Relaxed structures: TiO2

The amount of Nb in TiO2 was varied, by putting it in place of one Ti atom in cells of 24 and 12 atoms. In each cell the atoms and the lattice relaxed.

TiO2 (P21/c), relaxed in PBE (VASP):
{"group": "P2_1/c", "cell": {"a": 4.855, "b": 4.909, "c": 5.099, "beta": 100.16}, "sites": [["O", "4e", 0.0618, 0.1795, 0.8546], ["O", "4e", 0.4486, 0.7416, 0.9593], ["Ti", "4e", 0.2762, 0.0568, 0.2163]]}

Nb substituting for Ti in TiO2 (P21/c), 12.5% Nb, spin-polarized, relaxed in PBE (VASP):
24
Lattice="3.9767 0.0004 5.002 -4.8765 4.9372 0.0249 -4.8769 -4.9377 0.0244" pbc="T T T"
O -7.086 1.28 0.202
O -2.21 1.284 0.18
O -5.345 -0.854 0.795
O -0.446 -0.847 0.75
Ti -3.731 0.249 1.121
Ti -8.589 0.269 1.095
Ti -1.582 -2.197 1.428
Ti -1.622 2.751 1.453
O -4.874 -3.322 1.774
O -4.865 1.622 1.766
O -3.139 -1.218 2.367
O -3.107 3.748 2.354
O -2.646 -3.744 2.689
O -2.657 1.179 2.693
O -0.912 -1.613 3.271
O -0.903 3.312 3.277
Nb -4.141 -2.733 3.61
Ti -4.173 2.202 3.608
Ti 2.818 -0.275 3.95
Ti -2.055 -0.265 3.955
O -0.448 0.839 4.266
O -5.324 0.852 4.282
O 1.308 -1.264 4.849
O -3.592 -1.253 4.877

Nb substituting for Ti in TiO2 (P21/c), 25% Nb, spin-polarized, relaxed in PBE (VASP):
12
Lattice="4.9139 -0.0002 -0.0422 -0.0003 4.9539 -0.003 -0.9248 -0.003 5.0448" pbc="T T T"
O 2.699 1.284 0.12
O 4.451 4.095 0.711
Ti 1.161 0.245 1.058
Ti 3.297 2.76 1.419
O -0.002 1.618 1.75
O 1.746 3.733 2.36
O 2.241 1.192 2.646
O 3.997 3.334 3.232
Nb 0.727 2.212 3.58
Ti 2.822 4.682 3.963
O -0.472 0.85 4.279
O 1.266 3.698 4.881
